Relaxed structures: La5Pb3S

In La5Pb3S, one Pb atom in 12 was replaced by Ga, Sb or Bi. All runs used one cell of 36 atoms, in which the atoms and the lattice relaxed.

La5Pb3S (P63/mcm), relaxed in r2SCAN:
{"group": "P6_3/mcm", "cell": {"a": 9.667, "c": 7.156}, "sites": [["La", "4d", "1/3", "2/3", 0], ["La", "6g", 0, 0.2428, 0.75], ["Pb", "6g", 0, 0.3955, 0.25], ["S", "2b", 0, 0, 0]]}

La5Pb3S (P63/mcm), relaxed in PBEsol:
{"group": "P6_3/mcm", "cell": {"a": 9.58, "c": 6.954}, "sites": [["La", "4d", "1/3", "2/3", 0], ["La", "6g", 0, 0.2423, 0.25], ["Pb", "6g", 0, 0.3955, 0.75], ["S", "2b", 0, 0, 0]]}

La5Pb3S (P63/mcm), relaxed in HSE06:
{"group": "P6_3/mcm", "cell": {"a": 9.642, "c": 7.141}, "sites": [["La", "4d", "1/3", "2/3", 0], ["La", "6g", 0, 0.2419, 0.25], ["Pb", "6g", 0, 0.3962, 0.75], ["S", "2b", 0, 0, 0]]}

Ga substituting for Pb in La5Pb3S (P63/mcm), 1 in 12, relaxed in r2SCAN:
{"group": "Amm2", "cell": {"a": 14.347, "b": 16.654, "c": 9.643}, "sites": [["Ga", "2a", 0, 0, 0.6026], ["La", "2a", 0, 0, 0.2441], ["La", "2b", 0.5, 0, 0.2434], ["La", "4c", 0.2501, 0, 0.7576], ["La", "4d", 0, 0.1191, 0.8717], ["La", "4e", 0.5, 0.1213, 0.8792], ["La", "8f", 0.1227, 0.16, 0.5032], ["La", "8f", 0.2487, 0.122, 0.1212], ["La", "8f", 0.3747, 0.1679, 0.4999], ["Pb", "2b", 0.5, 0, 0.6037], ["Pb", "4c", 0.2516, 0, 0.3957], ["Pb", "4d", 0, 0.1982, 0.1962], ["Pb", "4e", 0.5, 0.198, 0.1985], ["Pb", "8f", 0.249, 0.1985, 0.8024], ["S", "4c", 0.125, 0, 0.9999], ["S", "4c", 0.3746, 0, 0.001]]}

Ga substituting for Pb in La5Pb3S (P63/mcm), 1 in 12, relaxed in PBEsol:
{"group": "Amm2", "cell": {"a": 13.911, "b": 16.509, "c": 9.561}, "sites": [["Ga", "2a", 0, 0, 0.6039], ["La", "2a", 0, 0, 0.2426], ["La", "2b", 0.5, 0, 0.2429], ["La", "4c", 0.2501, 0, 0.7574], ["La", "4d", 0, 0.1192, 0.8732], ["La", "4e", 0.5, 0.1211, 0.8796], ["La", "8f", 0.122, 0.1597, 0.5025], ["La", "8f", 0.2488, 0.1218, 0.1209], ["La", "8f", 0.3746, 0.1681, 0.5006], ["Pb", "2b", 0.5, 0, 0.6035], ["Pb", "4c", 0.2522, 0, 0.3952], ["Pb", "4d", 0, 0.1984, 0.1958], ["Pb", "4e", 0.5, 0.1977, 0.1989], ["Pb", "8f", 0.2479, 0.1986, 0.8026], ["S", "4c", 0.1251, 0, 0.9994], ["S", "4c", 0.3745, 0, 0.0008]]}

Ga substituting for Pb in La5Pb3S (P63/mcm), 1 in 12, relaxed in HSE06:
{"group": "Amm2", "cell": {"a": 14.314, "b": 16.617, "c": 9.622}, "sites": [["Ga", "2a", 0, 0, 0.6022], ["La", "2a", 0, 0, 0.2428], ["La", "2b", 0.5, 0, 0.2427], ["La", "4c", 0.2502, 0, 0.7587], ["La", "4d", 0, 0.1188, 0.8726], ["La", "4e", 0.5, 0.1208, 0.8797], ["La", "8f", 0.123, 0.1603, 0.5027], ["La", "8f", 0.2489, 0.1215, 0.1207], ["La", "8f", 0.3749, 0.1679, 0.5], ["Pb", "2b", 0.5, 0, 0.6033], ["Pb", "4c", 0.252, 0, 0.3964], ["Pb", "4d", 0, 0.1987, 0.1966], ["Pb", "4e", 0.5, 0.1982, 0.1988], ["Pb", "8f", 0.2489, 0.1988, 0.8021], ["S", "4c", 0.1251, 0, 0], ["S", "4c", 0.3746, 0, 0.001]]}

Sb substituting for Pb in La5Pb3S (P63/mcm), 1 in 12, relaxed in r2SCAN:
{"group": "Amm2", "cell": {"a": 14.249, "b": 16.747, "c": 9.657}, "sites": [["La", "2a", 0, 0, 0.2432], ["La", "2b", 0.5, 0, 0.2444], ["La", "4c", 0.2505, 0, 0.7566], ["La", "4d", 0, 0.1213, 0.8784], ["La", "4e", 0.5, 0.122, 0.8791], ["La", "8f", 0.1255, 0.1674, 0.5], ["La", "8f", 0.2505, 0.1218, 0.1216], ["La", "8f", 0.3764, 0.1656, 0.4997], ["Pb", "2a", 0, 0, 0.6043], ["Pb", "4c", 0.2494, 0, 0.3948], ["Pb", "4d", 0, 0.1977, 0.1978], ["Pb", "4e", 0.5, 0.1974, 0.1971], ["Pb", "8f", 0.2515, 0.1974, 0.8023], ["S", "4c", 0.1253, 0, 0.9999], ["S", "4c", 0.3754, 0, 0.9997], ["Sb", "2b", 0.5, 0, 0.6071]]}

Sb substituting for Pb in La5Pb3S (P63/mcm), 1 in 12, relaxed in PBEsol:
{"group": "Amm2", "cell": {"a": 13.843, "b": 16.592, "c": 9.57}, "sites": [["La", "2a", 0, 0, 0.2423], ["La", "2b", 0.5, 0, 0.2444], ["La", "4c", 0.2514, 0, 0.757], ["La", "4d", 0, 0.121, 0.8785], ["La", "4e", 0.5, 0.1215, 0.8787], ["La", "8f", 0.1252, 0.1677, 0.5003], ["La", "8f", 0.2504, 0.1216, 0.1213], ["La", "8f", 0.3767, 0.165, 0.4997], ["Pb", "2a", 0, 0, 0.604], ["Pb", "4c", 0.2487, 0, 0.3948], ["Pb", "4d", 0, 0.1976, 0.1979], ["Pb", "4e", 0.5, 0.1975, 0.1969], ["Pb", "8f", 0.2518, 0.1976, 0.8023], ["S", "4c", 0.1255, 0, 0.9996], ["S", "4c", 0.3754, 0, 0.0005], ["Sb", "2b", 0.5, 0, 0.6074]]}

Sb substituting for Pb in La5Pb3S (P63/mcm), 1 in 12, relaxed in HSE06:
{"group": "Amm2", "cell": {"a": 14.219, "b": 16.701, "c": 9.63}, "sites": [["La", "2a", 0, 0, 0.2423], ["La", "2b", 0.5, 0, 0.2437], ["La", "4c", 0.2505, 0, 0.7575], ["La", "4d", 0, 0.1208, 0.8788], ["La", "4e", 0.5, 0.1216, 0.8795], ["La", "8f", 0.1254, 0.1676, 0.4999], ["La", "8f", 0.2505, 0.1214, 0.1211], ["La", "8f", 0.3763, 0.1654, 0.5], ["Pb", "2a", 0, 0, 0.6035], ["Pb", "4c", 0.2493, 0, 0.3955], ["Pb", "4d", 0, 0.1981, 0.1981], ["Pb", "4e", 0.5, 0.1979, 0.1975], ["Pb", "8f", 0.2516, 0.1979, 0.8019], ["S", "4c", 0.1253, 0, 0.9999], ["S", "4c", 0.3754, 0, 0.9996], ["Sb", "2b", 0.5, 0, 0.6063]]}

Bi substituting for Pb in La5Pb3S (P63/mcm), 1 in 12, relaxed in r2SCAN:
{"group": "Amm2", "cell": {"a": 14.254, "b": 16.774, "c": 9.669}, "sites": [["Bi", "2b", 0.5, 0, 0.606], ["La", "2a", 0, 0, 0.2434], ["La", "2b", 0.5, 0, 0.2424], ["La", "4c", 0.2493, 0, 0.7568], ["La", "4d", 0, 0.1214, 0.8786], ["La", "4e", 0.5, 0.1226, 0.8805], ["La", "8f", 0.1254, 0.1669, 0.5], ["La", "8f", 0.2501, 0.1215, 0.1217], ["La", "8f", 0.3751, 0.1679, 0.4991], ["Pb", "2a", 0, 0, 0.6051], ["Pb", "4c", 0.2504, 0, 0.395], ["Pb", "4d", 0, 0.1977, 0.1977], ["Pb", "4e", 0.5, 0.1973, 0.1976], ["Pb", "8f", 0.2507, 0.1973, 0.8023], ["S", "4c", 0.125, 0, 0.0002], ["S", "4c", 0.3752, 0, 0.999]]}

Bi substituting for Pb in La5Pb3S (P63/mcm), 1 in 12, relaxed in PBEsol:
{"group": "Amm2", "cell": {"a": 13.851, "b": 16.62, "c": 9.581}, "sites": [["Bi", "2b", 0.5, 0, 0.6056], ["La", "2a", 0, 0, 0.2428], ["La", "2b", 0.5, 0, 0.2422], ["La", "4c", 0.2499, 0, 0.7573], ["La", "4d", 0, 0.1211, 0.8787], ["La", "4e", 0.5, 0.1221, 0.8801], ["La", "8f", 0.1253, 0.167, 0.5], ["La", "8f", 0.2501, 0.1213, 0.1214], ["La", "8f", 0.3751, 0.1677, 0.4993], ["Pb", "2a", 0, 0, 0.6049], ["Pb", "4c", 0.25, 0, 0.3952], ["Pb", "4d", 0, 0.1977, 0.1977], ["Pb", "4e", 0.5, 0.1973, 0.1975], ["Pb", "8f", 0.2508, 0.1973, 0.8023], ["S", "4c", 0.1251, 0, 0.0001], ["S", "4c", 0.3753, 0, 0.9995]]}

Bi substituting for Pb in La5Pb3S (P63/mcm), 1 in 12, relaxed in HSE06:
{"group": "Amm2", "cell": {"a": 14.224, "b": 16.728, "c": 9.642}, "sites": [["Bi", "2b", 0.5, 0, 0.6052], ["La", "2a", 0, 0, 0.2424], ["La", "2b", 0.5, 0, 0.2417], ["La", "4c", 0.2494, 0, 0.7576], ["La", "4d", 0, 0.121, 0.879], ["La", "4e", 0.5, 0.1222, 0.8809], ["La", "8f", 0.1254, 0.167, 0.5], ["La", "8f", 0.2502, 0.1211, 0.1212], ["La", "8f", 0.3751, 0.1677, 0.4993], ["Pb", "2a", 0, 0, 0.6042], ["Pb", "4c", 0.2502, 0, 0.3957], ["Pb", "4d", 0, 0.198, 0.198], ["Pb", "4e", 0.5, 0.1977, 0.198], ["Pb", "8f", 0.2508, 0.1977, 0.8019], ["S", "4c", 0.125, 0, 0.0001], ["S", "4c", 0.3752, 0, 0.999]]}
